Orthorhombic Zn3PAs from first principles

The starting structure is that of Zn3P2 (Pn-3m), with 1/2 of the P replaced by As in one ordered arrangement.

Structure relaxed by PBEsol in the program VASP. Relaxed separately: the machine-learned potential PET-MAD-S 1.6.

Computing times, on virtual CPUs of a shared server
Method | k-points | One run
PBEsol (VASP) | 6×6×6 | 5.1 min on 1 CPU
PET-MAD-S 1.6 | n/a | under 1 s on 1 CPU
One run is the wall time to compute the 10-atom cell from scratch, at fixed geometry with those k-points, plus any analysis of its bands, orbitals and charges, which differs between methods.

A machine-learned potential finds that this structure, once disturbed, distorts and gains at least 139 meV per atom. The density of states is a broadened average over interpolated bands, and can be 20% or more from the value at the Fermi level itself. The formation energy's elemental references include orthorhombic P.

The crystal is orthorhombic (Cmme). Its primitive cell in POSCAR format:
Zn3PAs
1.0
3.9351 -4.1202 0
3.9351 4.1202 0
0 0 5.795
P Zn As
2 6 2
Direct
0 0 0
0.5 0.5 0
0.25 0.25 0.2491
0.75 0.75 0.2491
0.75 0.75 0.7509
0.25 0.25 0.7509
0.75 0.25 0.2192
0.25 0.75 0.7808
0.5 0 0.5
0 0.5 0.5

At 0 K, PET-MAD-S 1.6 finds it unstable, with imaginary vibration at the zone centre (down to 44i cm⁻¹). In PBEsol it is unstable against its elements.

Method | Formation energy (eV/atom) | Volume per atom (Å³) | Bulk modulus (GPa) | Density of states at E_F (states/eV per atom)
PBEsol | 0.041 | 18.79 | n/a | 0.18
PET-MAD-S 1.6 | −0.077 | 18.97 | 73 | n/a

It has no band gap in PBEsol, and the states at the Fermi level are mainly As p and Zn s. Local-orbital PBEsol in the program SIESTA disagrees on the formation energy, giving 0.172 eV/atom.